SrMn2Si2O8 (P1)

The starting structure is that of BaAl2Si2O8 (P-3), with Al replaced by Mn, and Ba replaced by Sr.

Method
VASP relaxed the atoms and the lattice in PBE+U, with PBE PAW potentials (O, Si, Mn_pv, Sr_sv), a 520 eV cutoff, Gaussian smearing of 0.05 eV, U = 3.9 eV on Mn d and 5×5×3 k-points along the computed cell's own vectors. r2SCAN was run once at that geometry, with no U, from the same starting spins. The spins are collinear and spin–orbit coupling is left out, so no moment has an orbital part. An atom's moment is the part within a sphere round it, so the atoms' moments needn't add up to the cell's. In a test, such moments on V to Ni lay typically 0.2 to 0.4 μB from measured ordered moments. In a test, a search of spin orders like the one below ended with antiparallel spins for three in four known antiferromagnets, and with parallel ones for seven in eight ferromagnets.

Computing times, on virtual CPUs of a shared server
Method | k-points | Work | Runs | Total CPU time
PBE+U (VASP) | 5×5×3 | 1 cell of 13 atoms, relaxed | 28 | 4.6 h
r2SCAN (VASP) | 5×5×3 | 1 cell of 13 atoms, fixed geometry | 1 | 24 min
A total includes any relaxation, mostly from another method's geometry, and further runs for band edges, spin states, other properties or references, whose cells and meshes can differ.

The PBE+U formation energy is against the pure elements, each relaxed by the same method but with no U on Mn. It includes the fitted corrections of Wang et al. (2021) that the Materials Project uses: −0.687 eV for each O and −1.668 eV for each Mn. In a test on known compounds, such values lay typically 0.05 eV per atom from measured enthalpies, and over 0.18 in one case of ten. It doesn't show whether the crystal is stable against other compounds.

Results
Net spin moment of the 13-atom cell: PBE+U gives 8.00 μB, r2SCAN gives 8.00 μB
Formation energy: PBE+U gives −2.804 eV/atom
Volume: PBE+U gives 13.79 Å³ per atom

In PBE+U the state given has parallel spins, and a gap at the computed k-points. Its spins started with sizes of 5 μB on Mn. The crystal was first relaxed from a start with parallel spins, and two other patterns of signs were then tried at that geometry. The first state was taken further. The nearest other had antiparallel spins that cancel, and lay 2 meV per atom of Mn above it. So small a difference leaves the true order open. While the symmetry was kept, the lowest of these states had partly filled d levels and no gap. So it was relaxed again with no symmetry, which lets the d orbitals fill otherwise. That lowered it by 115 meV per atom, and gave the structure and values here. The orders weren't compared again. Any distortions of under 0.02 Å were then averaged out. The crystal started in the space group P-3 and ended in P1. That change may belong to this one state at 0 K, and need not be seen in a sample.

Structure
The crystal is triclinic, P1 (No. 1), with a = 5.088 Å, b = 5.138 Å, c = 7.926 Å, α = 84.7°, β = 89.1°, γ = 60.4°. These and the sites are of the conventional cell, and the computed one has 13 atoms.

Element | Site | Position | Spin moment in PBE+U (μB) | Spin moment in r2SCAN (μB)
O | 1a | 0.8055, 0.6384, 0.5498 | −0.03 | −0.01
O | 1a | 0.4400, 0.3839, 0.4549 | −0.03 | 0.00
O | 1a | 0.0508, 0.3053, 0.2484 | 0.05 | 0.08
O | 1a | 0.6366, 0.9654, 0.2210 | 0.00 | 0.03
O | 1a | 0.4251, 0.5558, 0.1551 | −0.05 | −0.02
O | 1a | 0.9378, 0.6196, 0.8491 | −0.04 | −0.02
O | 1a | 0.3264, 0.0092, 0.7468 | 0.05 | 0.08
O | 1a | 0.5583, 0.4182, 0.7880 | −0.01 | 0.02
Si | 1a | 0.6319, 0.6928, 0.7369 | 0.01 | 0.01
Si | 1a | 0.3693, 0.2964, 0.2674 | 0.01 | 0.01
Mn | 1a | 0.6439, 0.6078, 0.3361 | 3.87 | 3.73
Mn | 1a | 0.2228, 0.4471, 0.6663 | 3.86 | 3.73
Sr | 1a | 0.9786, 0.0408, 0.0019 | 0.00 | 0.00